Relaxed structures: RuIr3

In RuIr3, every Ir atom was replaced by Rh or Pt. Each began in the structure of RuIr3, and the atoms and the lattice relaxed within its symmetry.

RuIr3 (Pmmm), relaxed in r2SCAN (VASP):
{"group": "Pmmm", "cell": {"a": 2.712, "b": 3.834, "c": 5.426}, "sites": [["Ir", "1c", 0, 0, 0.5], ["Ir", "2t", 0.5, 0.5, 0.247], ["Ru", "1a", 0, 0, 0]]}

RuIr3 (Pmmm), relaxed in PBEsol (VASP):
{"group": "Pmmm", "cell": {"a": 2.698, "b": 3.813, "c": 5.399}, "sites": [["Ir", "1c", 0, 0, 0.5], ["Ir", "2t", 0.5, 0.5, 0.2469], ["Ru", "1a", 0, 0, 0]]}

RuIr3 (Pmmm), relaxed in BEEF-vdW (VASP):
{"group": "Pmmm", "cell": {"a": 2.733, "b": 3.865, "c": 5.47}, "sites": [["Ir", "1c", 0, 0, 0.5], ["Ir", "2t", 0.5, 0.5, 0.247], ["Ru", "1a", 0, 0, 0]]}

RuIr3 (Pmmm), relaxed in LDA (GPAW):
{"group": "Pmmm", "cell": {"a": 2.677, "b": 3.784, "c": 5.356}, "sites": [["Ir", "1c", 0, 0, 0.5], ["Ir", "2t", 0.5, 0.5, 0.2471], ["Ru", "1a", 0, 0, 0]]}

RuIr3 (Pmmm), relaxed in vdW-DF2 (SIESTA):
{"group": "Pmmm", "cell": {"a": 2.805, "b": 3.958, "c": 5.606}, "sites": [["Ir", "1c", 0, 0, 0.5], ["Ir", "2t", 0.5, 0.5, 0.2458], ["Ru", "1a", 0, 0, 0]]}

RuRh3 (Pmmm), relaxed in PBEsol (VASP):
{"group": "Pmmm", "cell": {"a": 2.667, "b": 3.779, "c": 5.337}, "sites": [["Rh", "1c", 0, 0, 0.5], ["Rh", "2t", 0.5, 0.5, 0.2464], ["Ru", "1a", 0, 0, 0]]}

RuRh3 (Pmmm), relaxed in BEEF-vdW (VASP):
{"group": "Pmmm", "cell": {"a": 2.713, "b": 3.847, "c": 5.431}, "sites": [["Rh", "1c", 0, 0, 0.5], ["Rh", "2t", 0.5, 0.5, 0.2458], ["Ru", "1a", 0, 0, 0]]}

RuRh3 (Pmmm), relaxed in LDA (GPAW):
{"group": "Pmmm", "cell": {"a": 2.651, "b": 3.758, "c": 5.308}, "sites": [["Rh", "1c", 0, 0, 0.5], ["Rh", "2t", 0.5, 0.5, 0.2462], ["Ru", "1a", 0, 0, 0]]}

RuRh3 (Pmmm), relaxed in vdW-DF2 (SIESTA):
{"group": "Pmmm", "cell": {"a": 2.785, "b": 3.953, "c": 5.577}, "sites": [["Rh", "1c", 0, 0, 0.5], ["Rh", "2t", 0.5, 0.5, 0.2452], ["Ru", "1a", 0, 0, 0]]}

RuPt3 (Pmmm), relaxed in r2SCAN (VASP):
{"group": "Pmmm", "cell": {"a": 2.76, "b": 3.892, "c": 5.534}, "sites": [["Pt", "1c", 0, 0, 0.5], ["Pt", "2t", 0.5, 0.5, 0.2415], ["Ru", "1a", 0, 0, 0]]}

RuPt3 (Pmmm), relaxed in PBEsol (VASP):
{"group": "Pmmm", "cell": {"a": 2.74, "b": 3.871, "c": 5.493}, "sites": [["Pt", "1c", 0, 0, 0.5], ["Pt", "2t", 0.5, 0.5, 0.2418], ["Ru", "1a", 0, 0, 0]]}

RuPt3 (Pmmm), relaxed in BEEF-vdW (VASP):
{"group": "Pmmm", "cell": {"a": 2.794, "b": 3.93, "c": 5.602}, "sites": [["Pt", "1c", 0, 0, 0.5], ["Pt", "2t", 0.5, 0.5, 0.2412], ["Ru", "1a", 0, 0, 0]]}

RuPt3 (Pmmm), relaxed in LDA (GPAW):
{"group": "Pmmm", "cell": {"a": 2.721, "b": 3.842, "c": 5.455}, "sites": [["Pt", "1c", 0, 0, 0.5], ["Pt", "2t", 0.5, 0.5, 0.2418], ["Ru", "1a", 0, 0, 0]]}

RuPt3 (Pmmm), held on the lattice of RuIr3, relaxed in r2SCAN (VASP):
{"group": "Pmmm", "cell": {"a": 2.712, "b": 3.834, "c": 5.426}, "sites": [["Pt", "1c", 0, 0, 0.5], ["Pt", "2t", 0.5, 0.5, 0.2425], ["Ru", "1a", 0, 0, 0]]}

RuPt3 (Pmmm), held on the lattice of RuIr3, relaxed in PBEsol (VASP):
{"group": "Pmmm", "cell": {"a": 2.698, "b": 3.813, "c": 5.399}, "sites": [["Pt", "1c", 0, 0, 0.5], ["Pt", "2t", 0.5, 0.5, 0.2425], ["Ru", "1a", 0, 0, 0]]}

RuPt3 (Pmmm), held on the lattice of RuIr3, relaxed in BEEF-vdW (VASP):
{"group": "Pmmm", "cell": {"a": 2.733, "b": 3.865, "c": 5.47}, "sites": [["Pt", "1c", 0, 0, 0.5], ["Pt", "2t", 0.5, 0.5, 0.2425], ["Ru", "1a", 0, 0, 0]]}

RuPt3 (Pmmm), held on the lattice of RuIr3, relaxed in LDA (GPAW):
{"group": "Pmmm", "cell": {"a": 2.677, "b": 3.784, "c": 5.356}, "sites": [["Pt", "1c", 0, 0, 0.5], ["Pt", "2t", 0.5, 0.5, 0.2426], ["Ru", "1a", 0, 0, 0]]}
